Trigonal Ge7Si2C3 from first principles

The starting structure is that of Ge (P6_3/mmc), with 1/4 of the Ge replaced by C and 1/6 of the Ge replaced by Si in one ordered arrangement.

How was it computed?
VASP relaxed the cell in r2SCAN, with PBE PAW potentials (C, Si, Ge_d), a 520 eV cutoff, Gaussian smearing of 0.1 eV. A copy was also relaxed with PBEsol (GPAW) and the machine-learned potential PET-OMAD-S.

Computing times, on virtual CPUs of a shared Intel Xeon server
Method | k-points | One run
r2SCAN (VASP) | 10×10×2 | not given
PBEsol (GPAW) | 10×10×2 | 88 s on 2 CPUs
OFR2 (VASP) | 10×10×2 | not given
LAK (VASP) | 10×10×2 | not given
HSE06 (VASP) | 10×10×2 | not given
PET-OMAD-S | n/a | under 1 s on 1 CPU
One run is the wall time to compute the 12-atom cell from scratch, at fixed geometry with those k-points, plus any analysis of its bands, orbitals and charges, which differs between methods. HSE06 (VASP) takes its exact exchange from every second k-point along each axis.

A machine-learned potential finds that this structure, once disturbed, distorts and gains at least 95 meV per atom. The formation energy's elemental references include diamond-cubic C. Optical values are for the mean permittivity over polarisations, from direct transitions, broadened by 0.1 eV or more, and lack excitons, local fields and phonons. They have a k-mesh of their own (14×14×4), which can leave them a few per cent off. Free electrons have Gaussian fillings of 0.2 eV here, and an assumed damping of 0.1 eV. In tests on transparent crystals, the index at 589 nm was typically 11% too high in PBEsol and 6% too high in r2SCAN. In tests on known metals, the reflectance of orange or red light was typically 5 points off, but up to 30 in coloured ones such as copper and gold. In tests on known crystals, the index and extinction at 193 nm were typically 0.1 off, and at times 0.6.

What does the calculation predict?
Property | r2SCAN | PBEsol | PET-OMAD-S
Formation energy (eV/atom) | 0.485 | 0.491 | 0.444
Volume per atom (Å³) | 16.43 | 16.39 | 16.19
Reflectance at 589 nm (%) | 30.4 | 33.0 | n/a
Refractive index at 589 nm | 3.43 | 3.61 | n/a
Extinction coefficient at 193 nm | 2.91 | 2.85 | n/a

It has no band gap in r2SCAN. It has none in HSE06 either.

What is known of its stability?
At 0 K, PET-OMAD-S finds no imaginary vibration in a supercell of 48 atoms. In r2SCAN it is unstable against its elements.

Where are the atoms?
The crystal is trigonal (P3m1). Its primitive cell in fractional coordinates:
a, b, c = 3.556, 3.556, 18.003 Å; α, β, γ = 90°, 90°, 120°
C 0.6667 0.3333 0.3634
C 0.6667 0.3333 0.6948
C 0.3333 0.6667 0.8396
Si 0.3333 0.6667 0.3344
Si 0.6667 0.3333 0.4702
Ge 0.6667 0.3333 0.0101
Ge 0.3333 0.6667 0.2022
Ge 0.6667 0.3333 0.1431
Ge 0.3333 0.6667 0.5253
Ge 0.3333 0.6667 0.6607
Ge 0.6667 0.3333 0.8056
Ge 0.3333 0.6667 0.9506